Relaxed structures: NbO2

In NbO2, every Nb atom was replaced by V or Ta. Each began in the structure of NbO2, and the atoms and the lattice relaxed within its symmetry.

TaO2 (I41/a), relaxed in PBE (VASP):
{"group": "I4_1/a", "origin": 2, "cell": {"a": 9.745, "c": 6.019}, "sites": [["O", "16f", 0.1024, 0.4024, 0.0098], ["O", "16f", 0.1086, 0.3842, 0.4817], ["Ta", "16f", 0.0111, 0.005, 0.2739]]}

VO2 (I41/a), held on the lattice of NbO2, spin-polarized, relaxed in PBE (VASP):
{"group": "I4_1/a", "origin": 2, "cell": {"a": 9.715, "c": 6.041}, "sites": [["O", "16f", 0.0878, 0.0862, 0.5011], ["O", "16f", 0.0935, 0.0946, 0.9998], ["V", "16f", 0.0261, 0.474, 0.2709]]}
